Relaxed structures: Li6CuB4O10

One point defect at a time was put into Li6CuB4O10: Li vacancy (site 2 of 6); Li vacancy (site 6 of 6); O vacancy (site 8 of 10). The perfect cell has 42 atoms. Its lattice was held, and the atoms relaxed.

Li6CuB4O10 (P1), spin-polarized, relaxed in r2SCAN:
42
Lattice="-2.9782 6.133 0.1591 -2.6155 0.3462 6.812 6.6148 6.1084 0.1289" pbc="T T T"
Li 0.764 0.901 0.24
O 0.17 4.412 0.229
Li 2.582 7.022 0.384
O 1.988 10.533 0.373
O -0.729 8.334 0.8
O 4.067 8.321 0.785
Li 1.696 3.968 1.259
B -0.539 4.731 1.317
B 4.258 4.719 1.302
O 3.046 5.348 1.292
O -1.75 5.361 1.308
Li 3.515 10.088 1.403
O -0.616 1.075 1.459
O 1.202 7.196 1.603
B 0.024 7.808 1.801
B 4.821 7.796 1.786
O 0.042 4.351 2.576
O 1.861 10.472 2.72
Cu -2.667 6.141 2.889
Cu 2.129 6.128 2.874
O -0.483 7.94 3.126
O 4.313 7.927 3.111
Li 1.591 3.244 3.845
B -0.61 4.339 3.835
O -1.91 4.73 3.995
O 2.886 4.718 3.98
Li 3.41 9.364 3.989
B 1.208 10.459 3.979
B -1.709 1.466 4.228
B 0.109 7.586 4.372
O -3.536 6.882 4.482
O 1.26 6.87 4.467
O 0.116 3.85 4.866
O 1.934 9.971 5.01
O -2.364 1.972 5.301
Li -3.289 5.226 5.431
Li 1.507 5.213 5.416
O -0.546 8.093 5.445
Li -2.389 8.245 5.94
Li 2.407 8.233 5.925
Li -1.441 3.528 6.011
Li 0.377 9.649 6.155

Li6CuB4O10 (P1), spin-polarized, relaxed in HSE06:
42
Lattice="-2.904 6.2074 0.1653 -2.5945 0.3364 6.7875 6.7455 6.3247 0.1792" pbc="T T T"
O 0.228 4.479 0.24
Li 0.81 0.956 0.264
Li 2.731 7.222 0.436
O 2.149 10.745 0.412
O -0.61 8.498 0.838
O 4.215 8.557 0.845
Li 1.804 4.101 1.203
B -0.47 4.811 1.328
B 4.355 4.87 1.335
O -1.683 5.432 1.309
O 3.141 5.49 1.316
Li 3.725 10.367 1.375
O -0.611 1.077 1.452
O 1.31 7.343 1.624
B 0.144 7.968 1.835
B 4.968 8.027 1.842
O 0.12 4.465 2.584
O 2.041 10.731 2.756
Cu -2.611 6.188 2.882
Cu 2.214 6.247 2.889
O -0.351 8.11 3.157
O 4.474 8.169 3.164
B -0.537 4.416 3.836
Li 1.691 3.365 3.852
O -1.845 4.772 3.985
O 2.98 4.831 3.992
Li 3.612 9.631 4.024
B 1.383 10.682 4.008
B -1.679 1.474 4.221
B 0.242 7.74 4.393
O -3.477 6.911 4.465
O 1.348 6.97 4.472
O 0.194 3.936 4.865
O 2.114 10.202 5.037
O -2.299 2.012 5.299
Li -3.225 5.291 5.429
Li 1.599 5.35 5.436
O -0.379 8.278 5.471
Li -1.393 3.572 5.984
Li -2.186 8.488 6.013
Li 2.639 8.547 6.02
Li 0.528 9.838 6.156

A neutral Li vacancy (site 2 of 6) in Li6CuB4O10 (P1), 42-atom cell, spin-polarized, relaxed in r2SCAN:
41
Lattice="-2.9782 6.133 0.1591 -2.6155 0.3462 6.812 6.6148 6.1084 0.1289" pbc="T T T"
Li 0.785 0.894 0.22
O -0.061 4.204 0.227
Li 2.679 7.002 0.329
O 1.888 10.449 0.339
O -0.588 8.144 0.663
O 4.04 8.389 0.867
B -0.642 4.648 1.346
B 4.195 4.653 1.28
O 2.985 5.31 1.256
O -1.815 5.366 1.343
Li 3.433 10.124 1.434
O -0.607 1.187 1.494
O 1.258 7.082 1.586
B 0.058 7.726 1.742
B 4.79 7.825 1.857
O -0.06 4.32 2.601
Cu 2.073 5.977 2.746
O 1.826 10.467 2.685
Cu -2.69 6.176 2.905
O -0.467 7.951 3.032
O 4.247 7.856 3.16
Li 1.42 3.32 3.395
B -0.682 4.352 3.881
O 2.837 4.724 3.873
B 1.189 10.491 3.94
O -1.972 4.762 4.031
Li 3.38 9.27 4.143
O 1.189 6.659 4.213
B 0.105 7.499 4.24
B -1.748 1.46 4.29
O -3.52 6.947 4.505
O 0.106 3.893 4.879
O 1.874 10.079 5.013
O -2.417 1.934 5.346
Li 1.544 5.15 5.334
Li -3.25 5.281 5.413
O -0.449 7.929 5.386
Li -2.421 8.22 5.723
Li 0.405 9.513 6.155
Li -3.62 2.914 6.426
Li -0.916 3.977 6.626

A neutral Li vacancy (site 2 of 6) in Li6CuB4O10 (P1), 42-atom cell, spin-polarized, relaxed in PBEsol:
41
Lattice="-2.964 6.1442 0.163 -2.621 0.3422 6.8176 6.6584 6.1559 0.1344" pbc="T T T"
Li 0.801 0.925 0.224
O -0.066 4.226 0.237
Li 2.709 7.024 0.337
O 1.945 10.463 0.345
O -0.58 8.179 0.668
O 4.112 8.426 0.844
O 3.003 5.302 1.239
B 4.222 4.661 1.28
B -0.632 4.656 1.374
O -1.816 5.379 1.371
Li 3.483 10.159 1.433
O -0.605 1.14 1.495
O 1.276 7.098 1.575
B 0.082 7.75 1.745
B 4.844 7.869 1.854
O -0.05 4.313 2.619
O 1.875 10.499 2.696
Cu 2.09 5.983 2.751
Cu -2.682 6.176 2.911
O -0.444 7.977 3.038
O 4.307 7.954 3.155
Li 1.464 3.343 3.421
B -0.662 4.382 3.901
O 2.865 4.726 3.897
O -1.956 4.816 4.05
B 1.235 10.525 3.955
Li 3.432 9.348 4.127
O 1.204 6.675 4.235
B -1.738 1.483 4.272
B 0.128 7.524 4.251
O -3.497 6.96 4.485
O 0.111 3.924 4.913
O 1.943 10.13 5.032
O -2.397 1.947 5.342
Li 1.574 5.181 5.349
Li -3.25 5.305 5.425
O -0.432 7.974 5.397
Li -2.389 8.269 5.752
Li 0.435 9.549 6.141
Li -3.637 2.95 6.378
Li -0.872 4.049 6.701

A neutral Li vacancy (site 2 of 6) in Li6CuB4O10 (P1), 42-atom cell, spin-polarized, relaxed in HSE06:
41
Lattice="-2.904 6.2074 0.1653 -2.5945 0.3364 6.7875 6.7455 6.3247 0.1792" pbc="T T T"
O -0.051 4.232 0.221
Li 0.812 0.917 0.254
Li 2.845 7.234 0.392
O 2.05 10.695 0.386
O -0.472 8.219 0.69
O 4.201 8.642 0.937
B -0.597 4.709 1.34
B 4.318 4.858 1.327
O -1.766 5.427 1.347
O 3.16 5.586 1.329
Li 3.622 10.399 1.427
O -0.598 1.189 1.505
O 1.429 7.287 1.656
B 0.194 7.869 1.776
B 4.953 8.08 1.923
O 0.016 4.419 2.584
O 2.023 10.728 2.731
Cu 2.201 6.147 2.791
Cu -2.614 6.248 2.914
O -0.332 8.101 3.065
O 4.445 8.158 3.239
Li 1.519 3.437 3.374
B -0.599 4.419 3.86
O 2.928 4.852 3.874
O -1.881 4.839 4.036
B 1.365 10.725 3.969
O 1.276 6.753 4.241
Li 3.6 9.595 4.179
B -1.668 1.544 4.302
B 0.242 7.651 4.271
O -3.416 7.031 4.523
O 0.186 3.917 4.838
O 2.046 10.323 5.045
O -2.281 2.087 5.365
Li 1.558 5.222 5.369
Li -3.193 5.356 5.413
O -0.273 8.117 5.417
Li -2.23 8.323 5.732
Li 0.555 9.724 6.167
Li -3.627 2.964 6.388
Li -1.072 3.724 6.395

A neutral Li vacancy (site 6 of 6) in Li6CuB4O10 (P1), 42-atom cell, spin-polarized, relaxed in r2SCAN:
41
Lattice="-2.9782 6.133 0.1591 -2.6155 0.3462 6.812 6.6148 6.1084 0.1289" pbc="T T T"
Li 0.872 0.885 0.173
O 0.077 4.351 0.189
Li 2.594 6.963 0.273
O 1.749 10.277 0.37
O 4.132 8.169 0.675
O -0.698 8.397 0.859
Li 1.615 3.989 1.252
B -0.576 4.691 1.303
B 4.138 4.653 1.304
O -1.74 5.41 1.32
O 2.969 5.373 1.284
O -0.584 0.961 1.414
O 1.365 7.505 1.69
B 4.843 7.714 1.715
B 0.069 7.908 1.864
Li 2.776 8.928 2.069
O 0.047 4.328 2.539
O 1.754 10.454 2.703
Cu -2.683 6.057 2.777
Cu 2.143 6.19 2.884
O 4.289 7.928 2.997
O -0.493 7.912 3.156
B -0.561 4.454 3.808
Li 1.564 3.2 3.903
O 2.837 4.767 3.974
O -1.792 5.007 3.976
B 1.168 10.493 3.995
B -1.73 1.419 4.082
O -3.606 6.729 4.216
B 0.118 7.641 4.416
O 1.287 6.942 4.493
O 0.11 3.966 4.87
O 1.902 10.059 5.02
O -2.244 1.827 5.25
Li -3.27 5.148 5.295
Li 1.589 5.288 5.386
O -0.52 8.188 5.466
Li 2.482 8.319 5.6
Li -1.453 3.442 5.936
Li -1.904 9.082 6.425
Li 0.66 9.821 6.404

A neutral Li vacancy (site 6 of 6) in Li6CuB4O10 (P1), 42-atom cell, spin-polarized, relaxed in PBEsol:
41
Lattice="-2.964 6.1442 0.163 -2.621 0.3422 6.8176 6.6584 6.1559 0.1344" pbc="T T T"
Li 0.885 0.898 0.182
O 0.091 4.357 0.188
Li 2.637 7.004 0.281
O 1.781 10.321 0.371
O 4.17 8.208 0.677
O -0.665 8.433 0.858
Li 1.64 4.02 1.256
B -0.56 4.7 1.31
B 4.161 4.681 1.312
O -1.723 5.426 1.323
O 2.991 5.408 1.292
O -0.59 0.944 1.407
O 1.402 7.536 1.692
B 4.884 7.754 1.723
B 0.104 7.947 1.869
Li 2.812 8.951 2.104
O 0.067 4.334 2.544
O 1.793 10.482 2.712
Cu -2.67 6.062 2.781
Cu 2.169 6.222 2.889
O 4.336 7.988 3.007
O -0.458 7.963 3.162
B -0.542 4.471 3.814
Li 1.586 3.236 3.902
O 2.858 4.805 3.984
O -1.778 5.022 3.987
B 1.207 10.535 4.005
B -1.726 1.421 4.085
O -3.594 6.729 4.224
B 0.157 7.686 4.42
O 1.331 6.983 4.498
O 0.132 3.99 4.883
O 1.939 10.101 5.038
O -2.232 1.836 5.261
Li -3.271 5.148 5.3
Li 1.605 5.323 5.389
O -0.483 8.227 5.478
Li 2.528 8.36 5.61
Li -1.436 3.452 5.941
Li -1.869 9.119 6.436
Li 0.695 9.864 6.423

A neutral Li vacancy (site 6 of 6) in Li6CuB4O10 (P1), 42-atom cell, spin-polarized, relaxed in HSE06:
41
Lattice="-2.904 6.2074 0.1653 -2.5945 0.3364 6.7875 6.7455 6.3247 0.1792" pbc="T T T"
Li 0.927 0.969 0.195
O 0.136 4.438 0.192
Li 2.74 7.155 0.322
O 1.888 10.478 0.402
O 4.274 8.366 0.734
O -0.55 8.578 0.897
Li 1.706 4.125 1.213
B -0.493 4.809 1.306
B 4.215 4.786 1.331
O 3.06 5.521 1.311
O -1.639 5.552 1.329
O -0.543 0.997 1.43
O 1.508 7.688 1.736
B 4.995 7.928 1.771
B 0.215 8.093 1.901
Li 2.908 9.108 2.115
O 0.14 4.47 2.536
O 1.91 10.658 2.73
Cu -2.596 6.142 2.778
Cu 2.252 6.339 2.912
O 4.437 8.123 3.05
O -0.344 8.097 3.19
B -0.483 4.553 3.797
Li 1.677 3.337 3.922
O -1.735 5.06 3.948
O 2.929 4.899 3.992
B 1.331 10.7 4.022
B -1.695 1.418 4.08
O -3.528 6.766 4.212
B 0.265 7.815 4.445
O 1.417 7.094 4.522
O 0.187 4.071 4.857
O 2.067 10.273 5.047
O -2.177 1.871 5.243
Li -3.237 5.168 5.279
Li 1.679 5.422 5.399
O -0.365 8.369 5.493
Li 2.669 8.539 5.633
Li -1.388 3.502 5.901
Li -1.748 9.274 6.435
Li 0.81 9.989 6.415

A neutral O vacancy (site 8 of 10) in Li6CuB4O10 (P1), 42-atom cell, spin-polarized, relaxed in r2SCAN:
41
Lattice="-2.9782 6.133 0.1591 -2.6155 0.3462 6.812 6.6148 6.1084 0.1289" pbc="T T T"
Li 0.786 0.863 0.173
O 0.174 4.403 0.195
Li 2.585 7.12 0.462
O 4.165 8.324 0.672
O -0.762 8.324 0.825
O 1.95 10.389 0.788
Li 1.696 3.982 1.264
B -0.525 4.713 1.291
O -1.747 5.319 1.27
O -0.558 1.054 1.397
O 3.019 5.389 1.383
Li 3.608 9.984 1.418
B 4.168 4.657 1.679
O 1.172 7.213 1.658
B 4.895 7.8 1.693
B -0.011 7.815 1.841
O 0.056 4.344 2.56
Cu -2.653 6.127 2.837
Cu 2.057 6.126 2.947
O 4.387 7.982 3.018
O -0.529 7.936 3.168
B 1.14 10.491 3.69
B -0.591 4.353 3.825
Li 1.609 3.302 3.883
O -1.892 4.746 3.963
O 2.883 4.764 4.042
Li 3.555 9.336 4.006
B -1.679 1.465 4.144
O -3.522 6.87 4.418
B 0.064 7.607 4.423
O 1.181 6.84 4.555
O 1.97 9.933 4.619
O 0.109 3.876 4.881
O -2.357 1.958 5.218
Li -3.29 5.208 5.343
O -0.556 8.176 5.487
Li 1.348 5.229 5.734
Li 2.348 8.166 5.737
Li -1.449 3.489 6.029
Li -2.364 8.295 5.997
Li 0.404 9.781 6.048

A neutral O vacancy (site 8 of 10) in Li6CuB4O10 (P1), 42-atom cell, spin-polarized, relaxed in PBEsol:
41
Lattice="-2.964 6.1442 0.163 -2.621 0.3422 6.8176 6.6584 6.1559 0.1344" pbc="T T T"
Li 0.803 0.873 0.18
O 0.186 4.416 0.199
Li 2.63 7.156 0.478
O 4.208 8.376 0.665
O -0.741 8.363 0.835
O 1.984 10.417 0.799
Li 1.727 4.026 1.261
B -0.514 4.721 1.303
O -1.745 5.324 1.273
O -0.577 1.018 1.379
O 3.054 5.43 1.395
Li 3.654 10.037 1.433
O 1.187 7.219 1.65
B 4.199 4.687 1.695
B 4.934 7.845 1.693
B 0.013 7.847 1.853
O 0.068 4.353 2.57
Cu -2.665 6.11 2.833
Cu 2.079 6.152 2.952
O 4.439 8.055 3.017
O -0.485 7.992 3.182
B 1.181 10.535 3.702
B -0.581 4.368 3.835
Li 1.627 3.337 3.878
O -1.889 4.753 3.977
Li 3.599 9.396 4.013
B -1.675 1.47 4.135
O 2.907 4.8 4.053
O -3.517 6.86 4.406
B 0.108 7.651 4.433
O 1.225 6.874 4.563
O 2.007 9.972 4.637
O 0.127 3.9 4.899
O -2.345 1.965 5.22
Li -3.288 5.221 5.354
O -0.511 8.215 5.507
Li 1.392 5.257 5.72
Li 2.398 8.199 5.742
Li -1.447 3.499 6.032
Li -2.302 8.373 6.05
Li 0.46 9.805 6.069
